Relaxed structures: GaAl3P2Sb2

Shear strain was applied to GaAl3P2Sb2 between [11-20] and [1-100]. The strain is the decrease of the right angle between them, in hundredths of a radian. Indices refer to the conventional cell of the ordered crystal (R3m). Only the atoms relaxed in the strained cells.

GaAl3P2Sb2 (R3m), relaxed in r2SCAN (our DFT code):
{"group": "R3m", "cell": {"a": 4.116, "c": 40.452}, "sites": [["Al", "3a", 0, 0, 0.4999], ["Al", "3a", 0, 0, 0.7422], ["Al", "3a", 0, 0, 0.9998], ["Ga", "3a", 0, 0, 0.2571], ["P", "3a", 0, 0, 0.6835], ["P", "3a", 0, 0, 0.9413], ["Sb", "3a", 0, 0, 0.1918], ["Sb", "3a", 0, 0, 0.4344]]}

GaAl3P2Sb2 (R3m), relaxed in PBEsol (our DFT code):
{"group": "R3m", "cell": {"a": 4.104, "c": 40.359}, "sites": [["Al", "3a", 0, 0, 0.0003], ["Al", "3a", 0, 0, 0.2581], ["Al", "3a", 0, 0, 0.5], ["Ga", "3a", 0, 0, 0.7424], ["P", "3a", 0, 0, 0.0589], ["P", "3a", 0, 0, 0.3168], ["Sb", "3a", 0, 0, 0.5655], ["Sb", "3a", 0, 0, 0.8079]]}

GaAl3P2Sb2 (R3m), relaxed in GAM (VASP):
{"group": "R3m", "cell": {"a": 4.155, "c": 40.929}, "sites": [["Al", "3a", 0, 0, 0.0002], ["Al", "3a", 0, 0, 0.2585], ["Al", "3a", 0, 0, 0.5003], ["Ga", "3a", 0, 0, 0.7422], ["P", "3a", 0, 0, 0.0579], ["P", "3a", 0, 0, 0.3164], ["Sb", "3a", 0, 0, 0.5661], ["Sb", "3a", 0, 0, 0.8085]]}

GaAl3P2Sb2 (R3m), relaxed in HSE06 (our DFT code):
{"group": "R3m", "cell": {"a": 4.113, "c": 40.446}, "sites": [["Al", "3a", 0, 0, 0.0001], ["Al", "3a", 0, 0, 0.2578], ["Al", "3a", 0, 0, 0.5002], ["Ga", "3a", 0, 0, 0.7429], ["P", "3a", 0, 0, 0.0587], ["P", "3a", 0, 0, 0.3164], ["Sb", "3a", 0, 0, 0.5656], ["Sb", "3a", 0, 0, 0.8083]]}

GaAl3P2Sb2 (R3m), relaxed in LDA (SIESTA):
{"group": "R3m", "cell": {"a": 4.091, "c": 40.187}, "sites": [["Al", "3a", 0, 0, 0.0002], ["Al", "3a", 0, 0, 0.258], ["Al", "3a", 0, 0, 0.5], ["Ga", "3a", 0, 0, 0.7426], ["P", "3a", 0, 0, 0.0589], ["P", "3a", 0, 0, 0.3167], ["Sb", "3a", 0, 0, 0.5656], ["Sb", "3a", 0, 0, 0.808]]}

GaAl3P2Sb2 (R3m), +1.2% shear strain between [11-20] and [1-100], relaxed in r2SCAN (our DFT code):
8
Lattice="2.0796 3.5773 0 2.0368 -3.5526 0 -2.0511 1.176 -13.4844" pbc="T T T"
Al -0.013 -2.377 -13.478
P 2.066 1.2 -11.109
Ga 0.004 -0.001 -10.4
Sb -0.004 0.001 -7.757
Al 0.021 2.377 -6.739
Sb 2.044 -1.176 -4.089
Al 2.069 1.201 -3.055
P 2.061 1.201 -0.682

GaAl3P2Sb2 (R3m), +1.2% shear strain between [11-20] and [1-100], relaxed in PBEsol (our DFT code):
8
Lattice="2.0732 3.5662 0 2.0305 -3.5416 0 -2.0447 1.1723 -13.4532" pbc="T T T"
Al 2.059 1.196 -13.44
P 2.06 1.196 -11.074
Ga 0.005 -0.001 -10.399
Sb 0 0.002 -7.756
Al 0.028 2.371 -6.725
Sb 2.03 -1.172 -4.082
Al 2.06 1.197 -3.033
P 2.053 1.196 -0.666

GaAl3P2Sb2 (R3m), +1.2% shear strain between [11-20] and [1-100], relaxed in GAM (VASP):
8
Lattice="2.0993 3.6111 0 2.0561 -3.5862 0 -2.0705 1.1871 -13.6436" pbc="T T T"
Al 2.083 1.212 -13.636
P 2.09 1.209 -11.274
Ga 0.008 -0.004 -10.555
Sb -0.006 0.003 -7.84
Al 0.019 2.402 -6.808
Sb 2.061 -1.187 -4.118
Al 2.088 1.212 -3.061
P 2.081 1.212 -0.694

GaAl3P2Sb2 (R3m), +1.2% shear strain between [11-20] and [1-100], relaxed in HSE06 (our DFT code):
8
Lattice="2.0778 3.5742 0 2.035 -3.5495 0 -2.0493 1.1749 -13.4823" pbc="T T T"
Al -0.014 -2.374 -13.478
P 2.062 1.2 -11.109
Ga 0.003 0 -10.399
Sb -0.001 0 -7.753
Al 0.023 2.374 -6.734
Sb 2.042 -1.175 -4.087
Al 2.067 1.2 -3.055
P 2.059 1.2 -0.683

GaAl3P2Sb2 (R3m), +1.2% shear strain between [11-20] and [1-100], relaxed in LDA (SIESTA):
8
Lattice="2.0668 3.5552 0 2.0242 -3.5306 0 -2.0384 1.1687 -13.3958" pbc="T T T"
Al 2.053 1.193 -13.387
P 2.053 1.192 -11.028
Ga 0.005 -0.001 -10.346
Sb -0.002 0.002 -7.718
Al 0.026 2.363 -6.697
Sb 2.026 -1.169 -4.063
Al 2.054 1.193 -3.027
P 2.047 1.193 -0.666

GaAl3P2Sb2 (R3m), +2.4% shear strain between [11-20] and [1-100], relaxed in r2SCAN (our DFT code):
8
Lattice="2.101 3.5896 0 2.0154 -3.5402 0 -2.044 1.1636 -13.4844" pbc="T T T"
Al -2.042 1.163 -13.477
P 2.074 1.212 -11.109
Ga 0.008 -0.002 -10.401
Sb -0.007 0.002 -7.758
Al 0.042 2.378 -6.739
Sb 2.029 -1.163 -4.089
Al 2.079 1.213 -3.054
P 2.064 1.213 -0.682

GaAl3P2Sb2 (R3m), +2.4% shear strain between [11-20] and [1-100], relaxed in PBEsol (our DFT code):
8
Lattice="2.0945 3.5785 0 2.0092 -3.5293 0 -2.0376 1.16 -13.4532" pbc="T T T"
Al 2.066 1.208 -13.439
P 2.066 1.208 -11.073
Ga 0.01 -0.002 -10.4
Sb -0.001 0.003 -7.757
Al 0.052 2.372 -6.725
Sb 2.014 -1.16 -4.082
Al 2.069 1.209 -3.033
P 2.054 1.209 -0.666

GaAl3P2Sb2 (R3m), +2.4% shear strain between [11-20] and [1-100], relaxed in GAM (VASP):
8
Lattice="2.1209 3.6236 0 2.0345 -3.5737 0 -2.0633 1.1746 -13.6436" pbc="T T T"
Al 2.09 1.224 -13.634
P 2.095 1.221 -11.272
Ga 0.008 -0.004 -10.559
Sb -0.008 0.003 -7.842
Al 0.043 2.403 -6.808
Sb 2.047 -1.174 -4.119
Al 2.099 1.225 -3.059
P 2.086 1.224 -0.692

GaAl3P2Sb2 (R3m), +2.4% shear strain between [11-20] and [1-100], relaxed in HSE06 (our DFT code):
8
Lattice="2.0992 3.5865 0 2.0137 -3.5371 0 -2.0422 1.1626 -13.4823" pbc="T T T"
Al -0.029 -2.374 -13.479
P 2.067 1.213 -11.109
Ga 0.004 0 -10.399
Sb -0.001 -0.002 -7.753
Al 0.048 2.373 -6.734
Sb 2.027 -1.162 -4.087
Al 2.076 1.212 -3.055
P 2.061 1.213 -0.684

GaAl3P2Sb2 (R3m), +2.4% shear strain between [11-20] and [1-100], relaxed in LDA (SIESTA):
8
Lattice="2.088 3.5675 0 2.003 -3.5184 0 -2.0313 1.1564 -13.3958" pbc="T T T"
Al 2.061 1.204 -13.385
P 2.06 1.204 -11.026
Ga 0.01 -0.002 -10.35
Sb -0.003 0.002 -7.72
Al 0.05 2.364 -6.697
Sb 2.01 -1.156 -4.064
Al 2.063 1.205 -3.025
P 2.048 1.205 -0.665

GaAl3P2Sb2 (R3m), +3.6% shear strain between [11-20] and [1-100], relaxed in r2SCAN (our DFT code):
8
Lattice="2.1224 3.602 0 1.9941 -3.5279 0 -2.0368 1.1513 -13.4844" pbc="T T T"
Al -2.034 1.15 -13.476
P 2.08 1.223 -11.108
Ga 0.011 -0.004 -10.403
Sb -0.008 0.003 -7.759
Al 0.066 2.379 -6.739
Sb 2.013 -1.15 -4.089
Al 2.087 1.226 -3.053
P 2.067 1.225 -0.681

GaAl3P2Sb2 (R3m), +3.6% shear strain between [11-20] and [1-100], relaxed in PBEsol (our DFT code):
8
Lattice="2.1158 3.5908 0 1.9879 -3.517 0 -2.0305 1.1477 -13.4532" pbc="T T T"
Al 2.073 1.22 -13.439
P 2.073 1.22 -11.073
Ga 0.014 -0.003 -10.4
Sb -0.003 0.003 -7.757
Al 0.076 2.371 -6.724
Sb 1.999 -1.147 -4.082
Al 2.078 1.222 -3.033
P 2.055 1.221 -0.666

GaAl3P2Sb2 (R3m), +3.6% shear strain between [11-20] and [1-100], relaxed in GAM (VASP):
8
Lattice="2.1425 3.6361 0 2.0129 -3.5613 0 -2.0561 1.1622 -13.6436" pbc="T T T"
Al 2.095 1.236 -13.632
P 2.101 1.233 -11.271
Ga 0.009 -0.006 -10.563
Sb -0.011 0.006 -7.844
Al 0.065 2.404 -6.808
Sb 2.035 -1.162 -4.119
Al 2.112 1.237 -3.057
P 2.09 1.238 -0.692

GaAl3P2Sb2 (R3m), +3.6% shear strain between [11-20] and [1-100], relaxed in HSE06 (our DFT code):
8
Lattice="2.1205 3.5988 0 1.9923 -3.5248 0 -2.035 1.1503 -13.4823" pbc="T T T"
Al -0.043 -2.374 -13.48
P 2.073 1.227 -11.11
Ga 0.007 0.001 -10.397
Sb -0.002 -0.003 -7.752
Al 0.071 2.371 -6.734
Sb 2.014 -1.15 -4.087
Al 2.087 1.225 -3.056
P 2.063 1.226 -0.684

GaAl3P2Sb2 (R3m), +3.6% shear strain between [11-20] and [1-100], relaxed in LDA (SIESTA):
8
Lattice="2.1093 3.5797 0 1.9817 -3.5061 0 -2.0242 1.1442 -13.3958" pbc="T T T"
Al 0.086 4.722 -13.384
P 2.066 1.216 -11.026
Ga 0.013 -0.002 -10.351
Sb -0.004 0.003 -7.72
Al 0.074 2.364 -6.697
Sb 1.994 -1.143 -4.064
Al 2.073 1.218 -3.025
P 2.05 1.217 -0.666
